Triclinic InGa3Se4Te4 from first principles

This crystal was derived from GaSeS (P1) by replacing S by Te, then replacing 25% of the Ga by In in an ordered pattern.

Our DFT code relaxed the cell in HSE06, with our DFT code's soft PAW datasets, plane waves to 420 eV, Gaussian smearing of 0.02 eV. A copy was also relaxed with r2SCAN (our DFT code) and the machine-learned potential PET-MAD-S 1.6+D3(BJ).

Computing times, on virtual CPUs of a shared Intel Xeon server
Method | k-points | One run
HSE06 (our DFT code) | 4×4×4 | 2.4 min on 6 CPUs
r2SCAN (our DFT code) | 4×4×4 | 2.4 min on 2 CPUs
mBEEF (VASP) | 4×4×4 | not given
HSEsol (our DFT code) | 2×2×2 | 2.5 min on 1 CPU
PET-MAD-S 1.6+D3(BJ) | n/a | under 1 s on 1 CPU
One run is the wall time to compute the 12-atom cell from scratch, at fixed geometry with those k-points, plus any analysis of its bands, orbitals and charges, which differs between methods. Semilocal runs correct the energies, forces and stresses of HSEsol (our DFT code) for a coarse k-mesh, and a single run's time leaves them out.

Spin-orbit coupling is left out of the properties listed below, though the crystal holds Te.

data_InGa3Se4Te4
_symmetry_space_group_name_H-M 'P1'
_symmetry_Int_Tables_number 1
_cell_length_a 7.189
_cell_length_b 7.623
_cell_length_c 8.051
_cell_angle_alpha 64.83
_cell_angle_beta 66.14
_cell_angle_gamma 66.35
loop_
_atom_site_label
_atom_site_fract_x
_atom_site_fract_y
_atom_site_fract_z
Te1 0.2104 0.4571 0.9057
Te2 0.6891 0.9513 0.9048
Te3 0.2256 0.6411 0.2495
Te4 0.7199 0.1513 0.241
In1 0.0443 0.9661 0.9724
Ga1 0.53 0.4674 0.0029
Ga2 0.4777 0.799 0.274
Ga3 0.9764 0.302 0.2677
Se1 0.2118 0.0321 0.4497
Se2 0.7174 0.5309 0.4491
Se3 0.7271 0.7002 0.7513
Se4 0.2472 0.2303 0.725

Property | HSE06 | r2SCAN | PET-MAD-S 1.6+D3(BJ)
Band gap (eV) | 1.41 | 0.94 | n/a
Volume per atom (Å³) | 29.24 | 29.02 | 27.89
Bulk modulus (GPa) | n/a | n/a | 33
Harmonic-mean electron mass (m_e) | 0.255 | 0.249 | n/a

In HSE06 the gap is nearly direct in this ordered cell. PBEsol in our DFT code disagrees on the band gap, giving 0.53 eV.

At 0 K, PET-MAD-S 1.6+D3(BJ) finds no imaginary vibration at the zone centre.